Relaxed structures: Zr2Fe3Ni

One point defect at a time was put into Zr2Fe3Ni: Fe vacancy; Ni vacancy; Zr vacancy. The perfect cell has 36 atoms. Its lattice was held, and the atoms relaxed.

Zr2Fe3Ni (P63/mmc), spin-polarized, relaxed in PBEsol (doubtful):
{"group": "P6_3/mmc", "cell": {"a": 4.807, "c": 8.137}, "sites": [["Fe", "6h", 0.1685, 0.337, 0.25], ["Ni", "2a", 0, 0, 0], ["Zr", "4f", "1/3", "2/3", 0.5674]]}

Zr2Fe3Ni (P63/mmc), spin-polarized, relaxed in r2SCAN (doubtful):
{"group": "P6_3/mmc", "cell": {"a": 4.947, "c": 8.242}, "sites": [["Fe", "6h", 0.1689, 0.3379, 0.25], ["Ni", "2a", 0, 0, 0], ["Zr", "4f", "1/3", "2/3", 0.563]]}

A neutral Zr vacancy in Zr2Fe3Ni (P63/mmc), 36-atom cell, spin-polarized, relaxed in PBEsol (doubtful):
{"group": "P31m", "cell": {"a": 8.325, "c": 8.137}, "sites": [["Fe", "3c", 0, 0.1672, 0.7409], ["Fe", "3c", 0, 0.5069, 0.2503], ["Fe", "6d", 0.1666, 0.5067, 0.7527], ["Fe", "6d", 0.1694, 0.341, 0.2501], ["Ni", "3c", 0, 0.339, 0.4988], ["Ni", "3c", 0, 0.3497, 0.001], ["Zr", "1a", 0, 0, 0.388], ["Zr", "2b", "1/3", "2/3", 0.0593], ["Zr", "2b", "1/3", "2/3", 0.4356], ["Zr", "3c", 0, 0.6765, 0.5723], ["Zr", "3c", 0, 0.7168, 0.9494]]}
